Crystal record: BaPbTiSnO6 (Ama2)

BaPbTiSnO6 was modelled from Pb2TiSnO6 (I4mm; itself made from PbTiO3 by substitution) by replacing 50% of the Pb by Ba in an ordered pattern, then rearranging the Ba and Pb atoms into a pattern of space group Ama2.

The geometry is from PBE (VASP, 520 eV cutoff) under symmetry constraints. Single-point runs followed with the hybrid HSEsol (VASP) and LAK (VASP). Values from the machine-learned potential SevenNet-l3i5 follow a separate relaxation.

Computing times, on virtual CPUs of a shared server
Method | k-points | One run
PBE (VASP) | 3×3×3 | 7.4 min on 1 CPU
LAK (VASP) | 3×3×3 | 8.2 min on 2 CPUs
HSEsol (VASP) | 2×2×2 | 9.2 min on 8 CPUs
SevenNet-l3i5 | n/a | 1.2 s on 1 CPU
One run is the wall time to compute the 20-atom cell from scratch, at fixed geometry with those k-points, plus any analysis of its bands, orbitals and charges, which differs between methods.

Spin-orbit coupling is left out of the properties listed below, though the crystal holds Pb.

The crystal is orthorhombic, Ama2 (No. 40), with a = 7.862 Å, b = 7.822 Å, c = 9.930 Å. Its sites are O 8c (0.504, 0.241, 0.488), 4b (3/4, 0.001, 0.480), 4b (1/4, 0.006, 0.990), 4b (1/4, 0.262, 0.213), 4b (1/4, 0.237, 0.745); Ti 4b (1/4, 0.245, 0.037); Sn 4b (3/4, 0.245, 0.048); Ba 4a (0, 0, 0.796); Pb 4a (0, 0, 0.331). Ba has 8 O at 2.75 to 2.83 Å; Ti has 5 O at 1.75 to 2.07 Å; Sn has 5 O at 1.96 to 2.11 Å.

At 0 K, SevenNet-l3i5 finds no imaginary vibration in a supercell of 80 atoms.

Property | Method and value
Band gap (eV) | PBE gives 2.77, HSEsol gives 4.15, LAK gives 3.45
Formation energy (eV/atom) | PBE gives −2.241, SevenNet-l3i5 gives −2.217
Volume per atom (Å³) | PBE gives 15.27, SevenNet-l3i5 gives 15.66
Bulk modulus (GPa) | SevenNet-l3i5 gives 49

In PBE the gap is nearly direct in this ordered cell; the valence edge is mainly O p.